Orthorhombic SnSi3O8 from first principles

The starting structure is that of SiO2 (P4_2/mnm), with 1/4 of the Si replaced by Sn in one ordered arrangement.

PBEsol: plane-wave DFT (VASP), gave the structure
MACE-MPA-0: machine-learned potential, relaxed for itself

Computing times, on virtual CPUs of a shared server
Method | k-points | One run
PBEsol (VASP) | 8×4×4 | 3.9 min on 1 CPU
MACE-MPA-0 | n/a | under 1 s on 1 CPU
One run is the wall time to compute the 12-atom cell from scratch, at fixed geometry with those k-points, plus any analysis of its bands, orbitals and charges, which differs between methods.

{"space_group": "Pmmm (No. 47)", "abc_angstrom": [2.816, 6.159, 6.214], "angles": [90, 90, 90], "sites": [["O", "2q", 0, 0, 0.306], ["O", "2p", 0.5, 0.2782, 0.5], ["O", "2r", 0, 0.5, 0.1761], ["O", "2o", 0.5, 0.1913, 0], ["Si", "1d", 0.5, 0, 0.5], ["Si", "1a", 0, 0, 0], ["Si", "1f", 0.5, 0.5, 0], ["Sn", "1g", 0, 0.5, 0.5]]}

Si has 6 O at 1.71 to 1.90 Å; Sn has 6 O at 1.96 to 2.01 Å.

Method | Band gap (eV) | Formation energy (eV/atom) | Volume per atom (Å³) | Bulk modulus (GPa)
PBEsol | 3.04 | −2.395 | 8.98 | n/a
MACE-MPA-0 | n/a | −2.386 | 9.23 | 246

In PBEsol the gap is direct; the valence edge is mainly O p; the conduction edge is mainly O s, Si s and Sn s.

At 0 K, MACE-MPA-0 finds no imaginary vibration in a supercell of 24 atoms.